Relaxed structures: HgI2

In a sheet of HgI2, every I atom was replaced by Cl or Br. Each began in the structure of HgI2, and the atoms and the in-plane lattice relaxed within its symmetry.

A sheet of HgI2, relaxed in PBEsol (GPAW):
3
Lattice="4.3775 0 0 0 4.3775 0 0 0 16.5756" pbc="T T F"
I 0 2.189 6.517
Hg 2.189 2.189 8.288
I 2.189 0 10.059

A sheet of HgI2, relaxed in LDA (VASP):
3
Lattice="4.2846 0 0 0 4.2846 0 0 0 16.5756" pbc="T T F"
I 0 2.142 6.518
Hg 2.142 2.142 8.288
I 2.142 0 10.058

A sheet of HgI2, relaxed in PBE (CP2K):
3
Lattice="4.5275 0 0 0 4.5275 0 0 0 16.5756" pbc="T T F"
I 0 2.264 6.497
Hg 2.264 2.264 8.288
I 2.264 0 10.079

A sheet of HgCl2, unstable to distortion according to a learned potential, relaxed in PBEsol (GPAW):
3
Lattice="3.9705 0 0 0 3.9705 0 0 0 16.1551" pbc="T T F"
Cl 0 1.985 6.538
Hg 1.985 1.985 8.078
Cl 1.985 0 9.617

A sheet of HgCl2, unstable to distortion according to a learned potential, relaxed in LDA (VASP):
3
Lattice="3.8744 0 0 0 3.8744 0 0 0 16.1551" pbc="T T F"
Cl 0 1.937 6.521
Hg 1.937 1.937 8.078
Cl 1.937 0 9.634

A sheet of HgBr2, relaxed in PBEsol (GPAW):
3
Lattice="4.1195 0 0 0 4.1195 0 0 0 16.3478" pbc="T T F"
Br 0 2.06 6.518
Hg 2.06 2.06 8.174
Br 2.06 0 9.83
